Relaxed structures: Li2SrNb2O7

A uniaxial stress strained Li2SrNb2O7 along [001]. Positive strain is tensile. The atoms and the rest of the lattice relaxed, so that the only stress is the imposed one.

Li2SrNb2O7 (I4/mmm), +0.5% uniaxial strain along [001], relaxed in PBE (VASP):
{"group": "I4/mmm", "cell": {"a": 3.975, "c": 18.415}, "sites": [["Li", "4d", 0, 0.5, 0.25], ["Nb", "4e", 0, 0, 0.3851], ["O", "2b", 0, 0, 0.5], ["O", "4e", 0, 0, 0.2829], ["O", "8g", 0, 0.5, 0.1047], ["Sr", "2a", 0, 0, 0]]}

Li2SrNb2O7 (I4/mmm), +1% uniaxial strain along [001], relaxed in PBE (VASP):
{"group": "I4/mmm", "cell": {"a": 3.972, "c": 18.506}, "sites": [["Li", "4d", 0, 0.5, 0.25], ["Nb", "4e", 0, 0, 0.3854], ["O", "2b", 0, 0, 0.5], ["O", "4e", 0, 0, 0.2836], ["O", "8g", 0, 0.5, 0.1043], ["Sr", "2a", 0, 0, 0]]}

Li2SrNb2O7 (I4/mmm), +1.5% uniaxial strain along [001], relaxed in PBE (VASP):
{"group": "I4/mmm", "cell": {"a": 3.969, "c": 18.598}, "sites": [["Li", "4d", 0, 0.5, 0.25], ["Nb", "4e", 0, 0, 0.3857], ["O", "2b", 0, 0, 0.5], ["O", "4e", 0, 0, 0.2843], ["O", "8g", 0, 0.5, 0.104], ["Sr", "2a", 0, 0, 0]]}

Li2SrNb2O7 (I4/mmm), +1.5% uniaxial strain along [001], other dimensions held, relaxed in PBE (VASP):
{"group": "I4/mmm", "cell": {"a": 3.978, "c": 18.598}, "sites": [["Li", "4d", 0, 0.5, 0.25], ["Nb", "4e", 0, 0, 0.3858], ["O", "2b", 0, 0, 0.5], ["O", "4e", 0, 0, 0.2844], ["O", "8g", 0, 0.5, 0.1039], ["Sr", "2a", 0, 0, 0]]}
